Relaxed structures: TiTa2Nb3N6

In TiTa2Nb3N6, every Nb atom was replaced by V or W. Each began in the structure of TiTa2Nb3N6, and the atoms and the lattice relaxed within its symmetry.

TiTa2Nb3N6 (P3m1), relaxed in OFR2 (VASP):
{"group": "P3m1", "cell": {"a": 2.933, "c": 17.053}, "sites": [["N", "1c", "2/3", "1/3", 0.1679], ["N", "1c", "2/3", "1/3", 0.3354], ["N", "1c", "2/3", "1/3", 0.5031], ["N", "1c", "2/3", "1/3", 0.6639], ["N", "1c", "2/3", "1/3", 0.8306], ["N", "1c", "2/3", "1/3", 0.9991], ["Nb", "1a", 0, 0, 0.0832], ["Nb", "1a", 0, 0, 0.4209], ["Nb", "1a", 0, 0, 0.9148], ["Ta", "1a", 0, 0, 0.2521], ["Ta", "1a", 0, 0, 0.7459], ["Ti", "1a", 0, 0, 0.583]]}

TiTa2Nb3N6 (P3m1), relaxed in r2SCAN+D3(BJ) (our DFT code):
{"group": "P3m1", "cell": {"a": 2.928, "c": 17.027}, "sites": [["N", "1c", "2/3", "1/3", 0.1683], ["N", "1c", "2/3", "1/3", 0.3353], ["N", "1c", "2/3", "1/3", 0.5034], ["N", "1c", "2/3", "1/3", 0.664], ["N", "1c", "2/3", "1/3", 0.83], ["N", "1c", "2/3", "1/3", 0.9991], ["Nb", "1a", 0, 0, 0.0833], ["Nb", "1a", 0, 0, 0.421], ["Nb", "1a", 0, 0, 0.9146], ["Ta", "1a", 0, 0, 0.2522], ["Ta", "1a", 0, 0, 0.7457], ["Ti", "1a", 0, 0, 0.5831]]}

TiTa2V3N6 (P3m1), relaxed in PBEsol (our DFT code):
{"group": "P3m1", "cell": {"a": 2.822, "c": 16.278}, "sites": [["N", "1c", "2/3", "1/3", 0.0005], ["N", "1c", "2/3", "1/3", 0.1596], ["N", "1c", "2/3", "1/3", 0.338], ["N", "1c", "2/3", "1/3", 0.4956], ["N", "1c", "2/3", "1/3", 0.6646], ["N", "1c", "2/3", "1/3", 0.8416], ["Ta", "1a", 0, 0, 0.2491], ["Ta", "1a", 0, 0, 0.7518], ["Ti", "1a", 0, 0, 0.58], ["V", "1a", 0, 0, 0.0799], ["V", "1a", 0, 0, 0.4184], ["V", "1a", 0, 0, 0.9209]]}

TiTa2V3N6 (P3m1), relaxed in OFR2 (VASP):
{"group": "P3m1", "cell": {"a": 2.835, "c": 16.356}, "sites": [["N", "1c", "2/3", "1/3", 0.0005], ["N", "1c", "2/3", "1/3", 0.1595], ["N", "1c", "2/3", "1/3", 0.3381], ["N", "1c", "2/3", "1/3", 0.4957], ["N", "1c", "2/3", "1/3", 0.6644], ["N", "1c", "2/3", "1/3", 0.8417], ["Ta", "1a", 0, 0, 0.2491], ["Ta", "1a", 0, 0, 0.7518], ["Ti", "1a", 0, 0, 0.58], ["V", "1a", 0, 0, 0.0799], ["V", "1a", 0, 0, 0.4183], ["V", "1a", 0, 0, 0.9209]]}

TiTa2V3N6 (P3m1), relaxed in r2SCAN+D3(BJ) (our DFT code):
{"group": "P3m1", "cell": {"a": 2.827, "c": 16.303}, "sites": [["N", "1c", "2/3", "1/3", 0.0005], ["N", "1c", "2/3", "1/3", 0.1598], ["N", "1c", "2/3", "1/3", 0.3379], ["N", "1c", "2/3", "1/3", 0.4959], ["N", "1c", "2/3", "1/3", 0.6645], ["N", "1c", "2/3", "1/3", 0.8414], ["Ta", "1a", 0, 0, 0.2492], ["Ta", "1a", 0, 0, 0.7517], ["Ti", "1a", 0, 0, 0.5799], ["V", "1a", 0, 0, 0.08], ["V", "1a", 0, 0, 0.4184], ["V", "1a", 0, 0, 0.9209]]}

TiTa2W3N6 (P3m1), relaxed in PBEsol (our DFT code) (doubtful: two programs disagree under PBEsol):
{"group": "P3m1", "cell": {"a": 2.878, "c": 16.989}, "sites": [["N", "1c", "2/3", "1/3", 0.1667], ["N", "1c", "2/3", "1/3", 0.3372], ["N", "1c", "2/3", "1/3", 0.499], ["N", "1c", "2/3", "1/3", 0.665], ["N", "1c", "2/3", "1/3", 0.8339], ["N", "1c", "2/3", "1/3", 0.9984], ["Ta", "1a", 0, 0, 0.2512], ["Ta", "1a", 0, 0, 0.747], ["Ti", "1a", 0, 0, 0.5833], ["W", "1a", 0, 0, 0.0823], ["W", "1a", 0, 0, 0.42], ["W", "1a", 0, 0, 0.9159]]}

TiTa2W3N6 (P3m1), relaxed in r2SCAN+D3(BJ) (our DFT code):
{"group": "P3m1", "cell": {"a": 2.882, "c": 17.023}, "sites": [["N", "1c", "2/3", "1/3", 0.1666], ["N", "1c", "2/3", "1/3", 0.3369], ["N", "1c", "2/3", "1/3", 0.4984], ["N", "1c", "2/3", "1/3", 0.6654], ["N", "1c", "2/3", "1/3", 0.8344], ["N", "1c", "2/3", "1/3", 0.9987], ["Ta", "1a", 0, 0, 0.2511], ["Ta", "1a", 0, 0, 0.747], ["Ti", "1a", 0, 0, 0.5833], ["W", "1a", 0, 0, 0.0823], ["W", "1a", 0, 0, 0.4199], ["W", "1a", 0, 0, 0.9161]]}

TiTa2V3N6 (P3m1), held on the lattice of TiTa2Nb3N6, spin-polarized, relaxed in r2SCAN (our DFT code):
{"group": "P3m1", "cell": {"a": 2.939, "c": 17.08}, "sites": [["N", "1c", "2/3", "1/3", 0.0007], ["N", "1c", "2/3", "1/3", 0.1614], ["N", "1c", "2/3", "1/3", 0.3361], ["N", "1c", "2/3", "1/3", 0.4951], ["N", "1c", "2/3", "1/3", 0.6662], ["N", "1c", "2/3", "1/3", 0.8401], ["Ta", "1a", 0, 0, 0.249], ["Ta", "1a", 0, 0, 0.7523], ["Ti", "1a", 0, 0, 0.5803], ["V", "1a", 0, 0, 0.0803], ["V", "1a", 0, 0, 0.4177], ["V", "1a", 0, 0, 0.9209]]}

TiTa2V3N6 (P3m1), held on the lattice of TiTa2Nb3N6, spin-polarized, relaxed in PBEsol (our DFT code):
{"group": "P3m1", "cell": {"a": 2.923, "c": 16.981}, "sites": [["N", "1c", "2/3", "1/3", 0.0008], ["N", "1c", "2/3", "1/3", 0.1609], ["N", "1c", "2/3", "1/3", 0.3361], ["N", "1c", "2/3", "1/3", 0.4945], ["N", "1c", "2/3", "1/3", 0.6667], ["N", "1c", "2/3", "1/3", 0.8407], ["Ta", "1a", 0, 0, 0.2489], ["Ta", "1a", 0, 0, 0.7522], ["Ti", "1a", 0, 0, 0.5802], ["V", "1a", 0, 0, 0.0802], ["V", "1a", 0, 0, 0.4178], ["V", "1a", 0, 0, 0.9209]]}

TiTa2V3N6 (P3m1), held on the lattice of TiTa2Nb3N6, spin-polarized, relaxed in r2SCAN+D3(BJ) (our DFT code):
{"group": "P3m1", "cell": {"a": 2.928, "c": 17.028}, "sites": [["N", "1c", "2/3", "1/3", 0.0007], ["N", "1c", "2/3", "1/3", 0.1612], ["N", "1c", "2/3", "1/3", 0.3363], ["N", "1c", "2/3", "1/3", 0.4951], ["N", "1c", "2/3", "1/3", 0.666], ["N", "1c", "2/3", "1/3", 0.8403], ["Ta", "1a", 0, 0, 0.249], ["Ta", "1a", 0, 0, 0.7523], ["Ti", "1a", 0, 0, 0.5802], ["V", "1a", 0, 0, 0.0802], ["V", "1a", 0, 0, 0.4177], ["V", "1a", 0, 0, 0.9209]]}
